Relaxed structures: Ba2ZrSnO6

One point defect at a time was put into Ba2ZrSnO6: O vacancy (next to 1 Sn and 1 Zr); Ba interstitial. The perfect cell has 30 atoms. Its lattice was held, and the atoms relaxed.

A neutral O vacancy (next to 1 Sn and 1 Zr) in Ba2ZrSnO6 (P4/mmm), 30-atom cell, relaxed in r2SCAN (VASP):
{"group": "Cmm2", "cell": {"a": 5.915, "b": 17.744, "c": 8.302}, "sites": [["Ba", "2a", 0, 0, 0.0026], ["Ba", "2a", 0, 0, 0.4806], ["Ba", "4e", 0, 0.3303, 0.4777], ["Ba", "4e", 0, 0.3331, 0.9912], ["O", "2b", 0, 0.5, 0.994], ["O", "4c", 0.25, 0.25, 0.2253], ["O", "4c", 0.25, 0.25, 0.7291], ["O", "4e", 0, 0.1662, 0.9781], ["O", "4e", 0, 0.1702, 0.4773], ["O", "8f", 0.2448, 0.0859, 0.2266], ["O", "8f", 0.2458, 0.4183, 0.7173], ["Sn", "2b", 0, 0.5, 0.267], ["Sn", "4e", 0, 0.1672, 0.2291], ["Zr", "2b", 0, 0.5, 0.7566], ["Zr", "4e", 0, 0.1666, 0.7293]]}

A neutral O vacancy (next to 1 Sn and 1 Zr) in Ba2ZrSnO6 (P4/mmm), 30-atom cell, relaxed in PBE (VASP):
{"group": "Cmm2", "cell": {"a": 5.961, "b": 17.883, "c": 8.359}, "sites": [["Ba", "2a", 0, 0, 0.5162], ["Ba", "2a", 0, 0, 0.994], ["Ba", "4e", 0, 0.3299, 0.5208], ["Ba", "4e", 0, 0.3331, 0.0078], ["O", "2b", 0, 0.5, 0.0091], ["O", "4c", 0.25, 0.25, 0.2683], ["O", "4c", 0.25, 0.25, 0.7791], ["O", "4e", 0, 0.1641, 0.0237], ["O", "4e", 0, 0.1725, 0.5215], ["O", "8f", 0.2447, 0.086, 0.7709], ["O", "8f", 0.2454, 0.4184, 0.2865], ["Sn", "2b", 0, 0.5, 0.7307], ["Sn", "4e", 0, 0.1671, 0.7707], ["Zr", "2b", 0, 0.5, 0.2449], ["Zr", "4e", 0, 0.1666, 0.2706]]}

A neutral Ba interstitial in Ba2ZrSnO6 (P4/mmm), 30-atom cell, relaxed in r2SCAN (VASP):
{"group": "Cmmm", "cell": {"a": 5.915, "b": 17.744, "c": 8.302}, "sites": [["Ba", "2d", 0, 0, 0.5], ["Ba", "4k", 0, 0, 0.1737], ["Ba", "8n", 0, 0.334, 0.2551], ["O", "4e", 0.25, 0.25, 0], ["O", "4f", 0.25, 0.25, 0.5], ["O", "4l", 0, 0.5, 0.2484], ["O", "8n", 0, 0.1642, 0.2472], ["O", "8p", 0.2492, 0.4154, 0], ["O", "8q", 0.2197, 0.4029, 0.5], ["Sn", "2b", 0, 0.5, 0], ["Sn", "4i", 0, 0.1724, 0], ["Zr", "2c", 0, 0.5, 0.5], ["Zr", "4j", 0, 0.1708, 0.5]]}

A neutral Ba interstitial in Ba2ZrSnO6 (P4/mmm), 30-atom cell, relaxed in PBE (VASP):
{"group": "Cmmm", "cell": {"a": 5.961, "b": 17.883, "c": 8.359}, "sites": [["Ba", "2a", 0, 0, 0], ["Ba", "4k", 0, 0, 0.3272], ["Ba", "8n", 0, 0.3347, 0.246], ["O", "4e", 0.25, 0.25, 0], ["O", "4f", 0.25, 0.25, 0.5], ["O", "4l", 0, 0.5, 0.247], ["O", "8n", 0, 0.1647, 0.2492], ["O", "8p", 0.2214, 0.4041, 0], ["O", "8q", 0.2485, 0.0849, 0.5], ["Sn", "2c", 0, 0.5, 0.5], ["Sn", "4j", 0, 0.1725, 0.5], ["Zr", "2b", 0, 0.5, 0], ["Zr", "4i", 0, 0.1721, 0]]}
